Computed properties of V2MnRu (P4/mmm)

V2MnRu was derived from V2MnCo (P4/mmm; itself made from TiFe by substitution) by replacing Co by Ru.

How was it computed?
Structure relaxed by PBEsol in the program Quantum ESPRESSO. Also run on that structure: r2SCAN (VASP). Relaxed separately: the machine-learned potential SevenNet-l3i5.

Computing times, on virtual CPUs of a shared Intel Xeon server
Method | k-points | One run
PBEsol (Quantum ESPRESSO) | 12×12×6 | 60 s on 4 CPUs
r2SCAN (VASP) | 12×12×6 | not given
SevenNet-l3i5 | n/a | under 1 s on 1 CPU
One run is the wall time to compute the 4-atom cell from scratch, at fixed geometry with those k-points, plus any analysis of its bands, orbitals and charges, which differs between methods.

The properties listed below are for a state with no moment on Mn. The formation energy's elemental references include antiferromagnetic fcc Mn. The Fermi velocity is from interpolated bands, which at times puts it 10 to 20% too low. The density of states is a broadened average over interpolated bands, and can be 20% or more from the value at the Fermi level itself.

Where are the atoms?
The crystal is tetragonal (P4/mmm). Its primitive cell in fractional coordinates:
a, b, c = 2.894, 2.894, 5.845 Å; α, β, γ = 90°, 90°, 90°
V 0 0 0.7665
V 0 0 0.2335
Mn 0.5 0.5 0
Ru 0.5 0.5 0.5

What does the calculation predict?
Property | PBEsol | SevenNet-l3i5 | r2SCAN
Formation energy (eV/atom) | −0.299 | −0.336 | n/a
Volume per atom (Å³) | 12.24 | 12.88 | n/a
Bulk modulus (GPa) | n/a | 304 | n/a
Density of states at E_F (states/eV per atom) | 0.80 | n/a | 0.72
Mean Fermi velocity (10⁵ m/s) | 3.0 | n/a | 3.3

It has no band gap in PBEsol, and the states at the Fermi level are mainly V d.

What is known of its stability?
At 0 K, SevenNet-l3i5 finds no imaginary vibration in a supercell of 16 atoms.